Relaxed structures: Nb2AlC

The amount of B in Nb2AlC was varied, by putting it in place of one C atom in cells of 32 and 16 atoms. In each cell the atoms and the lattice relaxed.

B substituting for C in Nb2AlC (P63/mmc), 12.5% B, relaxed in PBE:
{"group": "P-3m1", "cell": {"a": 6.247, "c": 13.964}, "sites": [["Al", "2d", "1/3", "2/3", 0.2512], ["Al", "6i", 0.1673, 0.3346, 0.7496], ["B", "1a", 0, 0, 0], ["C", "1b", 0, 0, 0.5], ["C", "3e", 0, 0.5, 0], ["C", "3f", 0, 0.5, 0.5], ["Nb", "2d", "1/3", "2/3", 0.5883], ["Nb", "2d", "1/3", "2/3", 0.9114], ["Nb", "6i", 0.1666, 0.3331, 0.4112], ["Nb", "6i", 0.1685, 0.3369, 0.0904]]}

B substituting for C in Nb2AlC (P63/mmc), 25% B, relaxed in PBE:
16
Lattice="3.1343 0 0 -1.5671 2.7144 0 0 0 27.9257" pbc="T T T"
B 0 0 0
Nb 0 1.81 1.293
Al 1.567 0.905 3.541
Nb 0 1.81 5.785
C 0 0 7.017
Nb 1.567 0.905 8.255
Al 0 1.81 10.491
Nb 1.567 0.905 12.73
C 0 0 13.963
Nb 0 1.81 15.196
Al 1.567 0.905 17.434
Nb 0 1.81 19.671
C 0 0 20.909
Nb 1.567 0.905 22.141
Al 0 1.81 24.385
Nb 1.567 0.905 26.633
